Computed properties of Nb4Mn4Ru4AlGa3 (P-43m)

Nb4Mn4Ru4AlGa3 was modelled from NbMnRuGa (F-43m) by replacing 25% of the Ga by Al in an ordered pattern.

The geometry is from PBEsol (VASP, 500 eV cutoff) under symmetry constraints. Single-point runs followed with r2SCAN (GPAW). Values from the machine-learned potential MACE-MPA-0 follow a separate relaxation.

Computing times, on virtual CPUs of a shared Intel Xeon server
Method | k-points | One run
PBEsol (VASP) | 5×5×5 | not given
r2SCAN (GPAW) | 5×5×5 | 23 min on 8 CPUs
OFR2 (VASP) | 5×5×5 | not given
MACE-MPA-0 | n/a | under 1 s on 1 CPU
PBEsol+DMFT (w2dynamics) | 6×6×6 | not given
One run is the wall time to compute the 16-atom cell from scratch, at fixed geometry with those k-points, plus any analysis of its bands, orbitals and charges, which differs between methods. DMFT's k-points and times are for primitive cells, which can have fewer atoms, and one run covers its bands and all the iterations of its loop.

The formation energy's elemental references include antiferromagnetic fcc Mn. The density of states is a broadened average over interpolated bands, and can be 20% or more from the value at the Fermi level itself. Bulk Nb4Mn4Ru4AlGa3 was computed with parallel spins. At its relaxed geometry under PBEsol, one antiparallel start ends about 35 meV per magnetic atom higher, and no other order was tried.

data_Nb4Mn4Ru4AlGa3
_symmetry_space_group_name_H-M 'P-43m'
_symmetry_Int_Tables_number 215
_cell_length_a 6.036
_cell_length_b 6.036
_cell_length_c 6.036
_cell_angle_alpha 90
_cell_angle_beta 90
_cell_angle_gamma 90
loop_
_atom_site_label
_atom_site_fract_x
_atom_site_fract_y
_atom_site_fract_z
Mn1 0.2502 0.2502 0.7498
Al1 0.5 0.5 0.5
Ga1 0 0 0.5
Nb1 0 0 0
Nb2 0 0.5 0.5
Ru1 0.2513 0.2513 0.2513

Property | PBEsol | MACE-MPA-0 | r2SCAN
Formation energy (eV/atom) | −0.333 | −0.344 | n/a
Spin moment per atom (μB) | 0.23 | n/a | 0.25
Volume per atom (Å³) | 13.74 | 14.50 | n/a
Bulk modulus (GPa) | n/a | 212 | n/a
Density of states within 0.4 eV of E_F (states/eV per atom) | 0.84 | n/a | 0.66

It has no band gap in PBEsol, and the states at the Fermi level are mainly Mn d. Dynamical mean-field theory (PBEsol+DMFT in w2dynamics; U = 6 eV and J = 0.76 eV on Mn d; U = 3 eV and J = 0.48 eV on Nb d; U = 4.7 eV and J = 0.62 eV on Ru d) describes the paramagnet at 600 K. Such results depend on U and J. The paramagnet is a metal whose quasiparticles are damped, so its mass enhancement is rough. It has a mass enhancement of 1.9 and unscreened d moments of up to 1.2 μB.

At 0 K, MACE-MPA-0 finds no imaginary vibration at the zone centre.